Relaxed structures: Ba2Sb2O5

In Ba2Sb2O5, every O atom was replaced by S or Se. Each began in the structure of Ba2Sb2O5, and the atoms and the lattice relaxed within its symmetry.

Ba2Sb2O5 (P21/c), relaxed in r2SCAN (our DFT code):
{"group": "P2_1/c", "cell": {"a": 7.212, "b": 7.578, "c": 5.966, "beta": 95.44}, "sites": [["Ba", "4e", 0.3572, 0.0765, 0.2389], ["O", "2a", 0, 0, 0], ["O", "4e", 0.3086, 0.0808, 0.718], ["O", "4e", 0.3143, 0.7411, 0.4568], ["Sb", "4e", 0.1364, 0.615, 0.2418]]}

Ba2Sb2S5 (P21/c), relaxed in PBEsol (our DFT code):
{"group": "P2_1/c", "cell": {"a": 8.427, "b": 8.913, "c": 6.685, "beta": 101.3}, "sites": [["Ba", "4e", 0.35, 0.0634, 0.2097], ["S", "2a", 0, 0, 0], ["S", "4e", 0.308, 0.0939, 0.697], ["S", "4e", 0.3225, 0.7432, 0.9568], ["Sb", "4e", 0.1308, 0.6228, 0.1948]]}

Ba2Sb2S5 (P21/c), relaxed in LDA (VASP):
{"group": "P2_1/c", "cell": {"a": 8.268, "b": 8.828, "c": 6.613, "beta": 101.83}, "sites": [["Ba", "4e", 0.3554, 0.0646, 0.2101], ["S", "2a", 0, 0, 0], ["S", "4e", 0.3001, 0.0962, 0.6904], ["S", "4e", 0.3274, 0.7438, 0.9591], ["Sb", "4e", 0.1265, 0.6268, 0.1914]]}

Ba2Sb2Se5 (P21/c), relaxed in PBEsol (our DFT code):
{"group": "P2_1/c", "cell": {"a": 8.83, "b": 9.294, "c": 6.937, "beta": 101.62}, "sites": [["Ba", "4e", 0.3471, 0.0608, 0.2029], ["Sb", "4e", 0.1297, 0.6215, 0.1867], ["Se", "2a", 0, 0, 0], ["Se", "4e", 0.3136, 0.0957, 0.6919], ["Se", "4e", 0.322, 0.7407, 0.9523]]}
